Relaxed structures: Ga5AlP4As2

In Ga5AlP4As2, every Ga atom was replaced by B or In. Each began in the structure of Ga5AlP4As2, and the atoms and the lattice relaxed within its symmetry.

Ga5AlP4As2 (P3m1), relaxed in r2SCAN:
{"group": "P3m1", "cell": {"a": 3.904, "c": 19.442}, "sites": [["Al", "1b", "1/3", "2/3", 0.2284], ["As", "1b", "1/3", "2/3", 0.6104], ["As", "1c", "2/3", "1/3", 0.391], ["Ga", "1a", 0, 0, 0.4378], ["Ga", "1a", 0, 0, 0.5638], ["Ga", "1b", "1/3", "2/3", 0.0991], ["Ga", "1c", "2/3", "1/3", 0.7726], ["Ga", "1c", "2/3", "1/3", 0.8991], ["P", "1a", 0, 0, 0.0554], ["P", "1a", 0, 0, 0.9419], ["P", "1b", "1/3", "2/3", 0.7299], ["P", "1c", "2/3", "1/3", 0.2708]]}

Ga5AlP4As2 (P3m1), relaxed in PBEsol:
{"group": "P3m1", "cell": {"a": 3.894, "c": 19.402}, "sites": [["Al", "1b", "1/3", "2/3", 0.2281], ["As", "1b", "1/3", "2/3", 0.6105], ["As", "1c", "2/3", "1/3", 0.391], ["Ga", "1a", 0, 0, 0.4379], ["Ga", "1a", 0, 0, 0.5638], ["Ga", "1b", "1/3", "2/3", 0.0988], ["Ga", "1c", "2/3", "1/3", 0.7727], ["Ga", "1c", "2/3", "1/3", 0.8991], ["P", "1a", 0, 0, 0.0554], ["P", "1a", 0, 0, 0.9417], ["P", "1b", "1/3", "2/3", 0.7304], ["P", "1c", "2/3", "1/3", 0.2706]]}

B5AlP4As2 (P3m1), relaxed in PBEsol:
{"group": "P3m1", "cell": {"a": 3.328, "c": 16.858}, "sites": [["Al", "1b", "1/3", "2/3", 0.2116], ["As", "1b", "1/3", "2/3", 0.6045], ["As", "1c", "2/3", "1/3", 0.4193], ["B", "1a", 0, 0, 0.46], ["B", "1a", 0, 0, 0.5631], ["B", "1b", "1/3", "2/3", 0.0838], ["B", "1c", "2/3", "1/3", 0.7786], ["B", "1c", "2/3", "1/3", 0.8833], ["P", "1a", 0, 0, 0.0512], ["P", "1a", 0, 0, 0.9194], ["P", "1b", "1/3", "2/3", 0.7426], ["P", "1c", "2/3", "1/3", 0.2827]]}

In5AlP4As2 (P3m1), relaxed in r2SCAN:
{"group": "P3m1", "cell": {"a": 4.158, "c": 20.879}, "sites": [["Al", "1b", "1/3", "2/3", 0.2321], ["As", "1b", "1/3", "2/3", 0.614], ["As", "1c", "2/3", "1/3", 0.38], ["In", "1a", 0, 0, 0.4304], ["In", "1a", 0, 0, 0.5643], ["In", "1b", "1/3", "2/3", 0.1031], ["In", "1c", "2/3", "1/3", 0.7708], ["In", "1c", "2/3", "1/3", 0.9053], ["P", "1a", 0, 0, 0.0564], ["P", "1a", 0, 0, 0.9509], ["P", "1b", "1/3", "2/3", 0.725], ["P", "1c", "2/3", "1/3", 0.2677]]}

In5AlP4As2 (P3m1), relaxed in PBEsol:
{"group": "P3m1", "cell": {"a": 4.14, "c": 20.769}, "sites": [["Al", "1b", "1/3", "2/3", 0.2321], ["As", "1b", "1/3", "2/3", 0.6139], ["As", "1c", "2/3", "1/3", 0.3802], ["In", "1a", 0, 0, 0.4305], ["In", "1a", 0, 0, 0.5641], ["In", "1b", "1/3", "2/3", 0.103], ["In", "1c", "2/3", "1/3", 0.771], ["In", "1c", "2/3", "1/3", 0.9052], ["P", "1a", 0, 0, 0.0566], ["P", "1a", 0, 0, 0.9506], ["P", "1b", "1/3", "2/3", 0.7256], ["P", "1c", "2/3", "1/3", 0.2673]]}

In5AlP4As2 (P3m1), held on the lattice of Ga5AlP4As2, relaxed in r2SCAN:
{"group": "P3m1", "cell": {"a": 3.904, "c": 19.443}, "sites": [["Al", "1b", "1/3", "2/3", 0.2329], ["As", "1b", "1/3", "2/3", 0.6137], ["As", "1c", "2/3", "1/3", 0.3785], ["In", "1a", 0, 0, 0.4305], ["In", "1a", 0, 0, 0.5627], ["In", "1b", "1/3", "2/3", 0.1051], ["In", "1c", "2/3", "1/3", 0.772], ["In", "1c", "2/3", "1/3", 0.9051], ["P", "1a", 0, 0, 0.0584], ["P", "1a", 0, 0, 0.9504], ["P", "1b", "1/3", "2/3", 0.7266], ["P", "1c", "2/3", "1/3", 0.264]]}

In5AlP4As2 (P3m1), held on the lattice of Ga5AlP4As2, relaxed in PBEsol:
{"group": "P3m1", "cell": {"a": 3.894, "c": 19.402}, "sites": [["Al", "1b", "1/3", "2/3", 0.2329], ["As", "1b", "1/3", "2/3", 0.6137], ["As", "1c", "2/3", "1/3", 0.3785], ["In", "1a", 0, 0, 0.4304], ["In", "1a", 0, 0, 0.5624], ["In", "1b", "1/3", "2/3", 0.105], ["In", "1c", "2/3", "1/3", 0.7723], ["In", "1c", "2/3", "1/3", 0.9052], ["P", "1a", 0, 0, 0.0587], ["P", "1a", 0, 0, 0.9502], ["P", "1b", "1/3", "2/3", 0.7272], ["P", "1c", "2/3", "1/3", 0.2635]]}
